Relaxed structures: MgCdTe2

A uniaxial stress strained MgCdTe2 along [010]. Positive strain is tensile. Indices refer to the conventional cell of the ordered crystal (Amm2). The atoms and the rest of the lattice relaxed, so that the only stress is the imposed one.

MgCdTe2 (Amm2), relaxed in HSE06 (VASP):
{"group": "Amm2", "cell": {"a": 4.655, "b": 9.321, "c": 12.994}, "sites": [["Cd", "4e", 0.5, 0.2446, 0.4931], ["Mg", "2a", 0, 0, 0.0008], ["Mg", "2a", 0, 0, 0.7417], ["Te", "2b", 0.5, 0, 0.1237], ["Te", "2b", 0.5, 0, 0.6219], ["Te", "4d", 0, 0.2454, 0.8668]]}

MgCdTe2 (Amm2), relaxed in PBEsol (VASP):
{"group": "Amm2", "cell": {"a": 4.612, "b": 9.13, "c": 12.797}, "sites": [["Cd", "4e", 0.5, 0.2479, 0.4927], ["Mg", "2a", 0, 0, 0.0012], ["Mg", "2a", 0, 0, 0.7415], ["Te", "2b", 0.5, 0, 0.1296], ["Te", "2b", 0.5, 0, 0.6209], ["Te", "4d", 0, 0.247, 0.3645]]}

MgCdTe2 (Amm2), relaxed in r2SCAN (VASP):
{"group": "Amm2", "cell": {"a": 4.663, "b": 9.282, "c": 12.92}, "sites": [["Cd", "4e", 0.5, 0.2452, 0.4927], ["Mg", "2a", 0, 0, 0.0017], ["Mg", "2a", 0, 0, 0.7412], ["Te", "2b", 0.5, 0, 0.1257], ["Te", "2b", 0.5, 0, 0.6221], ["Te", "4d", 0, 0.2472, 0.8659]]}

MgCdTe2 (Amm2), relaxed in SOGGA (VASP):
{"group": "Amm2", "cell": {"a": 4.592, "b": 9.076, "c": 12.73}, "sites": [["Cd", "4e", 0.5, 0.2489, 0.4927], ["Mg", "2a", 0, 0, 0.0009], ["Mg", "2a", 0, 0, 0.7417], ["Te", "2b", 0.5, 0, 0.1311], ["Te", "2b", 0.5, 0, 0.6207], ["Te", "4d", 0, 0.2451, 0.364]]}

MgCdTe2 (Amm2), relaxed in LAK (VASP):
{"group": "Amm2", "cell": {"a": 4.753, "b": 9.457, "c": 12.971}, "sites": [["Cd", "4e", 0.5, 0.2435, 0.4916], ["Mg", "2a", 0, 0, 0.0031], ["Mg", "2a", 0, 0, 0.7413], ["Te", "2b", 0.5, 0, 0.1255], ["Te", "2b", 0.5, 0, 0.6239], ["Te", "4d", 0, 0.2444, 0.8653]]}

MgCdTe2 (Amm2), +1% uniaxial strain along [010], relaxed in HSE06 (VASP):
{"group": "Amm2", "cell": {"a": 4.654, "b": 9.415, "c": 12.923}, "sites": [["Cd", "4e", 0.5, 0.2457, 0.4937], ["Mg", "2a", 0, 0, 0.0011], ["Mg", "2a", 0, 0, 0.7411], ["Te", "2b", 0.5, 0, 0.1245], ["Te", "2b", 0.5, 0, 0.6204], ["Te", "4d", 0, 0.2432, 0.8666]]}

MgCdTe2 (Amm2), +1% uniaxial strain along [010], relaxed in PBEsol (VASP):
{"group": "Amm2", "cell": {"a": 4.612, "b": 9.221, "c": 12.726}, "sites": [["Cd", "4e", 0.5, 0.2491, 0.4934], ["Mg", "2a", 0, 0, 0.0015], ["Mg", "2a", 0, 0, 0.7408], ["Te", "2b", 0.5, 0, 0.1306], ["Te", "2b", 0.5, 0, 0.6194], ["Te", "4d", 0, 0.2494, 0.3644]]}

MgCdTe2 (Amm2), +1% uniaxial strain along [010], relaxed in r2SCAN (VASP):
{"group": "Amm2", "cell": {"a": 4.664, "b": 9.375, "c": 12.843}, "sites": [["Cd", "4e", 0.5, 0.2463, 0.4933], ["Mg", "2a", 0, 0, 0.0021], ["Mg", "2a", 0, 0, 0.7404], ["Te", "2b", 0.5, 0, 0.1266], ["Te", "2b", 0.5, 0, 0.6206], ["Te", "4d", 0, 0.245, 0.8657]]}

MgCdTe2 (Amm2), +1% uniaxial strain along [010], relaxed in SOGGA (VASP):
{"group": "Amm2", "cell": {"a": 4.592, "b": 9.168, "c": 12.659}, "sites": [["Cd", "4e", 0.5, 0.2498, 0.9935], ["Mg", "2a", 0, 0, 0.0012], ["Mg", "2a", 0, 0, 0.7409], ["Te", "2b", 0.5, 0, 0.132], ["Te", "2b", 0.5, 0, 0.6191], ["Te", "4d", 0, 0.2476, 0.3638]]}

MgCdTe2 (Amm2), +2% uniaxial strain along [010], relaxed in HSE06 (VASP):
{"group": "Amm2", "cell": {"a": 4.654, "b": 9.509, "c": 12.851}, "sites": [["Cd", "4e", 0.5, 0.2468, 0.4943], ["Mg", "2a", 0, 0, 0.0015], ["Mg", "2a", 0, 0, 0.7404], ["Te", "2b", 0.5, 0, 0.1254], ["Te", "2b", 0.5, 0, 0.619], ["Te", "4d", 0, 0.241, 0.8665]]}

MgCdTe2 (Amm2), +2% uniaxial strain along [010], relaxed in PBEsol (VASP):
{"group": "Amm2", "cell": {"a": 4.611, "b": 9.312, "c": 12.655}, "sites": [["Cd", "4e", 0.5, 0.2499, 0.9941], ["Mg", "2a", 0, 0, 0.0019], ["Mg", "2a", 0, 0, 0.74], ["Te", "2b", 0.5, 0, 0.1315], ["Te", "2b", 0.5, 0, 0.6179], ["Te", "4d", 0, 0.2483, 0.8642]]}

MgCdTe2 (Amm2), +2% uniaxial strain along [010], relaxed in r2SCAN (VASP):
{"group": "Amm2", "cell": {"a": 4.664, "b": 9.467, "c": 12.767}, "sites": [["Cd", "4e", 0.5, 0.2474, 0.4939], ["Mg", "2a", 0, 0, 0.0025], ["Mg", "2a", 0, 0, 0.7397], ["Te", "2b", 0.5, 0, 0.1276], ["Te", "2b", 0.5, 0, 0.6191], ["Te", "4d", 0, 0.2428, 0.8656]]}

MgCdTe2 (Amm2), +2% uniaxial strain along [010], relaxed in SOGGA (VASP):
{"group": "Amm2", "cell": {"a": 4.592, "b": 9.258, "c": 12.585}, "sites": [["Cd", "4e", 0.5, 0.2487, 0.9941], ["Mg", "2a", 0, 0, 0.0016], ["Mg", "2a", 0, 0, 0.7401], ["Te", "2b", 0.5, 0, 0.133], ["Te", "2b", 0.5, 0, 0.6175], ["Te", "4d", 0, 0.2499, 0.3637]]}

MgCdTe2 (Amm2), +3% uniaxial strain along [010], relaxed in HSE06 (VASP):
{"group": "Amm2", "cell": {"a": 4.653, "b": 9.602, "c": 12.779}, "sites": [["Cd", "4e", 0.5, 0.2477, 0.4948], ["Mg", "2a", 0, 0, 0.0019], ["Mg", "2a", 0, 0, 0.7397], ["Te", "2b", 0.5, 0, 0.1262], ["Te", "2b", 0.5, 0, 0.6176], ["Te", "4d", 0, 0.2389, 0.8664]]}

MgCdTe2 (Amm2), +3% uniaxial strain along [010], relaxed in PBEsol (VASP):
{"group": "Amm2", "cell": {"a": 4.612, "b": 9.404, "c": 12.577}, "sites": [["Cd", "4e", 0.5, 0.2488, 0.9947], ["Mg", "2a", 0, 0, 0.0023], ["Mg", "2a", 0, 0, 0.7392], ["Te", "2b", 0.5, 0, 0.1325], ["Te", "2b", 0.5, 0, 0.6163], ["Te", "4d", 0, 0.246, 0.8641]]}

MgCdTe2 (Amm2), +3% uniaxial strain along [010], relaxed in r2SCAN (VASP):
{"group": "Amm2", "cell": {"a": 4.664, "b": 9.56, "c": 12.688}, "sites": [["Cd", "4e", 0.5, 0.2484, 0.4945], ["Mg", "2a", 0, 0, 0.0029], ["Mg", "2a", 0, 0, 0.739], ["Te", "2b", 0.5, 0, 0.1285], ["Te", "2b", 0.5, 0, 0.6176], ["Te", "4d", 0, 0.2407, 0.8654]]}

MgCdTe2 (Amm2), +3% uniaxial strain along [010], relaxed in SOGGA (VASP):
{"group": "Amm2", "cell": {"a": 4.592, "b": 9.349, "c": 12.509}, "sites": [["Cd", "4e", 0.5, 0.2477, 0.9948], ["Mg", "2a", 0, 0, 0.002], ["Mg", "2a", 0, 0, 0.7393], ["Te", "2b", 0.5, 0, 0.134], ["Te", "2b", 0.5, 0, 0.6159], ["Te", "4d", 0, 0.2478, 0.8635]]}

MgCdTe2 (Amm2), +3% uniaxial strain along [010], relaxed in LAK (VASP):
{"group": "Amm2", "cell": {"a": 4.743, "b": 9.742, "c": 12.75}, "sites": [["Cd", "4e", 0.5, 0.2476, 0.4946], ["Mg", "2a", 0, 0, 0.0031], ["Mg", "2a", 0, 0, 0.7387], ["Te", "2b", 0.5, 0, 0.1284], ["Te", "2b", 0.5, 0, 0.619], ["Te", "4d", 0, 0.2379, 0.8647]]}

MgCdTe2 (Amm2), +3% uniaxial strain along [010], other dimensions held, relaxed in HSE06 (VASP):
{"group": "Amm2", "cell": {"a": 4.655, "b": 9.602, "c": 12.993}, "sites": [["Cd", "4e", 0.5, 0.2464, 0.4948], ["Mg", "2a", 0, 0, 0.0007], ["Mg", "2a", 0, 0, 0.7408], ["Te", "2b", 0.5, 0, 0.1231], ["Te", "2b", 0.5, 0, 0.6185], ["Te", "4d", 0, 0.2386, 0.8676]]}

MgCdTe2 (Amm2), +3% uniaxial strain along [010], other dimensions held, relaxed in PBEsol (VASP):
{"group": "Amm2", "cell": {"a": 4.612, "b": 9.404, "c": 12.797}, "sites": [["Cd", "4e", 0.5, 0.2497, 0.4947], ["Mg", "2a", 0, 0, 0.001], ["Mg", "2a", 0, 0, 0.7404], ["Te", "2b", 0.5, 0, 0.129], ["Te", "2b", 0.5, 0, 0.6173], ["Te", "4d", 0, 0.2456, 0.8654]]}

MgCdTe2 (Amm2), +3% uniaxial strain along [010], other dimensions held, relaxed in r2SCAN (VASP):
{"group": "Amm2", "cell": {"a": 4.663, "b": 9.56, "c": 12.92}, "sites": [["Cd", "4e", 0.5, 0.247, 0.4945], ["Mg", "2a", 0, 0, 0.0015], ["Mg", "2a", 0, 0, 0.7402], ["Te", "2b", 0.5, 0, 0.1251], ["Te", "2b", 0.5, 0, 0.6186], ["Te", "4d", 0, 0.2403, 0.8667]]}

MgCdTe2 (Amm2), +3% uniaxial strain along [010], other dimensions held, relaxed in SOGGA (VASP):
{"group": "Amm2", "cell": {"a": 4.593, "b": 9.349, "c": 12.73}, "sites": [["Cd", "4e", 0.5, 0.2493, 0.9948], ["Mg", "2a", 0, 0, 0.0006], ["Mg", "2a", 0, 0, 0.7405], ["Te", "2b", 0.5, 0, 0.1304], ["Te", "2b", 0.5, 0, 0.6169], ["Te", "4d", 0, 0.2473, 0.8649]]}
